Relaxed structures: TaMoS4

Biaxial strain was applied to TaMoS4 in the (0001) plane. Positive strain is tensile. The atoms and the rest of the lattice relaxed, so that the only stress is the imposed one.

TaMoS4 (P-6m2), -1.5% biaxial strain in the (0001) plane, relaxed in PBE+D3(BJ) (VASP):
{"group": "P-6m2", "cell": {"a": 3.179, "c": 12.044}, "sites": [["Mo", "1b", 0, 0, 0.5], ["S", "2g", 0, 0, 0.1336], ["S", "2h", "1/3", "2/3", 0.3711], ["Ta", "1c", "1/3", "2/3", 0]]}

TaMoS4 (P-6m2), +1.5% biaxial strain in the (0001) plane, relaxed in PBE+D3(BJ) (VASP):
{"group": "P-6m2", "cell": {"a": 3.275, "c": 11.955}, "sites": [["Mo", "1b", 0, 0, 0.5], ["S", "2g", 0, 0, 0.1317], ["S", "2h", "1/3", "2/3", 0.3727], ["Ta", "1c", "1/3", "2/3", 0]]}

TaMoS4 (P-6m2), +3% biaxial strain in the (0001) plane, relaxed in PBE+D3(BJ) (VASP):
{"group": "P-6m2", "cell": {"a": 3.324, "c": 11.914}, "sites": [["Mo", "1b", 0, 0, 0.5], ["S", "2g", 0, 0, 0.1308], ["S", "2h", "1/3", "2/3", 0.3734], ["Ta", "1c", "1/3", "2/3", 0]]}

TaMoS4 (P-6m2), +3% biaxial strain in the (0001) plane, other dimensions held, relaxed in PBE+D3(BJ) (VASP):
{"group": "P-6m2", "cell": {"a": 3.324, "c": 11.997}, "sites": [["Mo", "1b", 0, 0, 0.5], ["S", "2g", 0, 0, 0.13], ["S", "2h", "1/3", "2/3", 0.3742], ["Ta", "1c", "1/3", "2/3", 0]]}
